Relaxed structures: CsCl

In CsCl, one Cl atom in 16 was replaced by O, Se or Br. All runs used one cell of 32 atoms, in which the atoms and the lattice relaxed.

O substituting for Cl in CsCl (Pm-3m), 1 in 16, spin-polarized, relaxed in PBE (VASP):
{"group": "Fm-3m", "cell": {"a": 16.751}, "sites": [["Cl", "4a", 0, 0, 0], ["Cl", "8c", 0.25, 0.25, 0.25], ["Cl", "24d", 0, 0.25, 0.25], ["Cl", "24e", 0, 0, 0.2516], ["Cs", "32f", 0.1222, 0.1222, 0.3778], ["Cs", "32f", 0.1259, 0.1259, 0.1259], ["O", "4b", 0, 0, 0.5]]}

Se substituting for Cl in CsCl (Pm-3m), 1 in 16, spin-polarized, relaxed in PBE (VASP):
{"group": "Fm-3m", "cell": {"a": 16.899}, "sites": [["Cl", "4a", 0, 0, 0], ["Cl", "8c", 0.25, 0.25, 0.25], ["Cl", "24d", 0, 0.25, 0.25], ["Cl", "24e", 0, 0, 0.2487], ["Cs", "32f", 0.1244, 0.1244, 0.1244], ["Cs", "32f", 0.1271, 0.1271, 0.3729], ["Se", "4b", 0, 0, 0.5]]}

Br substituting for Cl in CsCl (Pm-3m), 1 in 16, relaxed in PBE (VASP):
{"group": "Fm-3m", "cell": {"a": 16.881}, "sites": [["Br", "4b", 0, 0, 0.5], ["Cl", "4a", 0, 0, 0], ["Cl", "8c", 0.25, 0.25, 0.25], ["Cl", "24d", 0, 0.25, 0.25], ["Cl", "24e", 0, 0, 0.2488], ["Cs", "32f", 0.1245, 0.1245, 0.1245], ["Cs", "32f", 0.1266, 0.1266, 0.3734]]}
